Relaxed structures: In5As2Sb3

Biaxial strain was applied to In5As2Sb3 in the (11-20) plane. Positive strain is tensile. Indices refer to the conventional cell of the ordered crystal (R3m). On the cubic axes of the simpler crystal in which As and Sb aren't told apart, (11-20) is of the type {110}. The atoms and the rest of the lattice relaxed, so that the only stress is the imposed one.

In5As2Sb3 (R3m), relaxed in BEEF-vdW (VASP):
{"group": "R3m", "cell": {"a": 4.609, "c": 56.305}, "sites": [["As", "3a", 0, 0, 0.5519], ["As", "3a", 0, 0, 0.9476], ["In", "3a", 0, 0, 0.2048], ["In", "3a", 0, 0, 0.3983], ["In", "3a", 0, 0, 0.6001], ["In", "3a", 0, 0, 0.8015], ["In", "3a", 0, 0, 0.9954], ["Sb", "3a", 0, 0, 0.1531], ["Sb", "3a", 0, 0, 0.3472], ["Sb", "3a", 0, 0, 0.7502]]}

In5As2Sb3 (R3m), relaxed in r2SCAN+D4 (our DFT code):
{"group": "R3m", "cell": {"a": 4.498, "c": 55.043}, "sites": [["As", "3a", 0, 0, 0.552], ["As", "3a", 0, 0, 0.9476], ["In", "3a", 0, 0, 0.2045], ["In", "3a", 0, 0, 0.3984], ["In", "3a", 0, 0, 0.6001], ["In", "3a", 0, 0, 0.8013], ["In", "3a", 0, 0, 0.9955], ["Sb", "3a", 0, 0, 0.1531], ["Sb", "3a", 0, 0, 0.3473], ["Sb", "3a", 0, 0, 0.7502]]}

In5As2Sb3 (R3m), -0.75% biaxial strain in the (11-20) plane, relaxed in r2SCAN (our DFT code):
{"group": "Cm", "cell": {"a": 7.761, "b": 4.54, "c": 18.459, "beta": 98.06}, "sites": [["As", "2a", 0.0516, 0, 0.1574], ["As", "2a", 0.4477, 0, 0.3442], ["In", "2a", 0.0047, 0, 0.0132], ["In", "2a", 0.1026, 0.5, 0.8046], ["In", "2a", 0.2, 0, 0.5957], ["In", "2a", 0.2962, 0.5, 0.3863], ["In", "2a", 0.4, 0, 0.1995], ["Sb", "2a", 0.1513, 0.5, 0.9583], ["Sb", "2a", 0.2492, 0, 0.7497], ["Sb", "2a", 0.3467, 0.5, 0.5411]]}

In5As2Sb3 (R3m), -0.75% biaxial strain in the (11-20) plane, relaxed in PBEsol (our DFT code):
{"group": "Cm", "cell": {"a": 7.727, "b": 4.524, "c": 18.345, "beta": 98.07}, "sites": [["As", "2a", 0.0513, 0, 0.1582], ["As", "2a", 0.4479, 0, 0.3448], ["In", "2a", 0.005, 0, 0.0139], ["In", "2a", 0.1029, 0.5, 0.8047], ["In", "2a", 0.2003, 0, 0.5952], ["In", "2a", 0.2961, 0.5, 0.3852], ["In", "2a", 0.3997, 0, 0.1994], ["Sb", "2a", 0.151, 0.5, 0.9586], ["Sb", "2a", 0.249, 0, 0.7495], ["Sb", "2a", 0.3467, 0.5, 0.5405]]}

In5As2Sb3 (R3m), -0.75% biaxial strain in the (11-20) plane, relaxed in r2SCAN+D4 (our DFT code):
{"group": "Cm", "cell": {"a": 7.732, "b": 4.524, "c": 18.392, "beta": 98.06}, "sites": [["As", "2a", 0.0514, 0, 0.1576], ["As", "2a", 0.4478, 0, 0.3442], ["In", "2a", 0.0048, 0, 0.0133], ["In", "2a", 0.1026, 0.5, 0.8046], ["In", "2a", 0.2, 0, 0.5957], ["In", "2a", 0.2963, 0.5, 0.3862], ["In", "2a", 0.3999, 0, 0.1994], ["Sb", "2a", 0.1513, 0.5, 0.9584], ["Sb", "2a", 0.2491, 0, 0.7496], ["Sb", "2a", 0.3467, 0.5, 0.541]]}

In5As2Sb3 (R3m), +0.75% biaxial strain in the (11-20) plane, relaxed in r2SCAN (our DFT code):
{"group": "Cm", "cell": {"a": 7.878, "b": 4.489, "c": 18.738, "beta": 98.06}, "sites": [["As", "2a", 0.0517, 0.5, 0.6564], ["As", "2a", 0.4468, 0.5, 0.8433], ["In", "2a", 0.1001, 0.5, 0.8001], ["In", "2a", 0.205, 0, 0.6131], ["In", "2a", 0.3026, 0.5, 0.4038], ["In", "2a", 0.3994, 0, 0.195], ["In", "2a", 0.496, 0.5, 0.9865], ["Sb", "2a", 0.1527, 0, 0.4592], ["Sb", "2a", 0.2495, 0.5, 0.2506], ["Sb", "2a", 0.3461, 0, 0.0421]]}

In5As2Sb3 (R3m), +0.75% biaxial strain in the (11-20) plane, relaxed in PBEsol (our DFT code):
{"group": "Cm", "cell": {"a": 7.844, "b": 4.467, "c": 18.622, "beta": 98.07}, "sites": [["As", "2a", 0.0537, 0, 0.1574], ["As", "2a", 0.4484, 0, 0.3442], ["In", "2a", 0.0042, 0, 0.0142], ["In", "2a", 0.1005, 0.5, 0.8052], ["In", "2a", 0.1971, 0, 0.5958], ["In", "2a", 0.2944, 0.5, 0.3859], ["In", "2a", 0.3999, 0, 0.1998], ["Sb", "2a", 0.1541, 0.5, 0.958], ["Sb", "2a", 0.2506, 0, 0.7491], ["Sb", "2a", 0.3471, 0.5, 0.5404]]}

In5As2Sb3 (R3m), +0.75% biaxial strain in the (11-20) plane, relaxed in r2SCAN+D4 (our DFT code):
{"group": "Cm", "cell": {"a": 7.849, "b": 4.472, "c": 18.67, "beta": 98.06}, "sites": [["As", "2a", 0.0533, 0, 0.1569], ["As", "2a", 0.4483, 0, 0.3437], ["In", "2a", 0.0041, 0, 0.0136], ["In", "2a", 0.1006, 0.5, 0.805], ["In", "2a", 0.1973, 0, 0.5962], ["In", "2a", 0.2949, 0.5, 0.3868], ["In", "2a", 0.3998, 0, 0.1998], ["Sb", "2a", 0.154, 0.5, 0.9579], ["Sb", "2a", 0.2506, 0, 0.7493], ["Sb", "2a", 0.3472, 0.5, 0.5407]]}

In5As2Sb3 (R3m), +1.5% biaxial strain in the (11-20) plane, relaxed in r2SCAN (our DFT code):
{"group": "Cm", "cell": {"a": 7.937, "b": 4.469, "c": 18.878, "beta": 98.06}, "sites": [["As", "2a", 0.0515, 0.5, 0.6566], ["As", "2a", 0.4463, 0.5, 0.8436], ["In", "2a", 0.1003, 0.5, 0.8], ["In", "2a", 0.2054, 0, 0.6129], ["In", "2a", 0.3034, 0.5, 0.4036], ["In", "2a", 0.4, 0, 0.1948], ["In", "2a", 0.4965, 0.5, 0.9864], ["Sb", "2a", 0.1523, 0, 0.4592], ["Sb", "2a", 0.2489, 0.5, 0.2507], ["Sb", "2a", 0.3454, 0, 0.0422]]}

In5As2Sb3 (R3m), +1.5% biaxial strain in the (11-20) plane, relaxed in PBEsol (our DFT code):
{"group": "Cm", "cell": {"a": 7.902, "b": 4.442, "c": 18.761, "beta": 98.07}, "sites": [["As", "2a", 0.0542, 0, 0.1568], ["As", "2a", 0.4486, 0, 0.3438], ["In", "2a", 0.0034, 0, 0.0141], ["In", "2a", 0.0999, 0.5, 0.8053], ["In", "2a", 0.1964, 0, 0.5962], ["In", "2a", 0.294, 0.5, 0.3864], ["In", "2a", 0.3996, 0, 0.2], ["Sb", "2a", 0.1548, 0.5, 0.9578], ["Sb", "2a", 0.2514, 0, 0.7491], ["Sb", "2a", 0.3478, 0.5, 0.5404]]}

In5As2Sb3 (R3m), +1.5% biaxial strain in the (11-20) plane, relaxed in BEEF-vdW (VASP):
{"group": "Cm", "cell": {"a": 8.104, "b": 4.56, "c": 19.24, "beta": 98.07}, "sites": [["As", "2a", 0.0515, 0.5, 0.6563], ["As", "2a", 0.4466, 0.5, 0.8436], ["In", "2a", 0.1004, 0.5, 0.7999], ["In", "2a", 0.2055, 0, 0.6133], ["In", "2a", 0.3028, 0.5, 0.4039], ["In", "2a", 0.4002, 0, 0.1948], ["In", "2a", 0.4969, 0.5, 0.9863], ["Sb", "2a", 0.1517, 0, 0.4591], ["Sb", "2a", 0.2488, 0.5, 0.2507], ["Sb", "2a", 0.3455, 0, 0.0421]]}

In5As2Sb3 (R3m), +1.5% biaxial strain in the (11-20) plane, relaxed in r2SCAN+D4 (our DFT code):
{"group": "Cm", "cell": {"a": 7.907, "b": 4.451, "c": 18.809, "beta": 98.06}, "sites": [["As", "2a", 0.0538, 0, 0.1565], ["As", "2a", 0.4485, 0, 0.3434], ["In", "2a", 0.0036, 0, 0.0137], ["In", "2a", 0.0999, 0.5, 0.8052], ["In", "2a", 0.1965, 0, 0.5964], ["In", "2a", 0.2945, 0.5, 0.387], ["In", "2a", 0.3997, 0, 0.2], ["Sb", "2a", 0.1547, 0.5, 0.9577], ["Sb", "2a", 0.2511, 0, 0.7492], ["Sb", "2a", 0.3476, 0.5, 0.5407]]}

In5As2Sb3 (R3m), +1.5% biaxial strain in the (11-20) plane, other dimensions held, relaxed in r2SCAN (our DFT code):
{"group": "Cm", "cell": {"a": 7.937, "b": 4.515, "c": 18.878, "beta": 98.06}, "sites": [["As", "2a", 0.0531, 0, 0.1564], ["As", "2a", 0.4483, 0, 0.3435], ["In", "2a", 0.0038, 0, 0.0134], ["In", "2a", 0.1005, 0.5, 0.805], ["In", "2a", 0.1974, 0, 0.5963], ["In", "2a", 0.2951, 0.5, 0.387], ["In", "2a", 0.3998, 0, 0.1999], ["Sb", "2a", 0.1539, 0.5, 0.9579], ["Sb", "2a", 0.2506, 0, 0.7495], ["Sb", "2a", 0.3475, 0.5, 0.5411]]}

In5As2Sb3 (R3m), +1.5% biaxial strain in the (11-20) plane, other dimensions held, relaxed in PBEsol (our DFT code):
{"group": "Cm", "cell": {"a": 7.902, "b": 4.495, "c": 18.761, "beta": 98.07}, "sites": [["As", "2a", 0.0535, 0, 0.157], ["As", "2a", 0.4484, 0, 0.3441], ["In", "2a", 0.004, 0, 0.014], ["In", "2a", 0.1005, 0.5, 0.8052], ["In", "2a", 0.1972, 0, 0.5959], ["In", "2a", 0.2946, 0.5, 0.3861], ["In", "2a", 0.3998, 0, 0.1999], ["Sb", "2a", 0.1541, 0.5, 0.958], ["Sb", "2a", 0.2506, 0, 0.7493], ["Sb", "2a", 0.3473, 0.5, 0.5406]]}

In5As2Sb3 (R3m), +1.5% biaxial strain in the (11-20) plane, other dimensions held, relaxed in r2SCAN+D4 (our DFT code):
{"group": "Cm", "cell": {"a": 7.907, "b": 4.498, "c": 18.809, "beta": 98.06}, "sites": [["As", "2a", 0.0517, 0.5, 0.6565], ["As", "2a", 0.4468, 0.5, 0.8434], ["In", "2a", 0.1002, 0.5, 0.8001], ["In", "2a", 0.205, 0, 0.613], ["In", "2a", 0.3026, 0.5, 0.4038], ["In", "2a", 0.3995, 0, 0.195], ["In", "2a", 0.4962, 0.5, 0.9865], ["Sb", "2a", 0.1526, 0, 0.4591], ["Sb", "2a", 0.2493, 0.5, 0.2506], ["Sb", "2a", 0.346, 0, 0.0421]]}
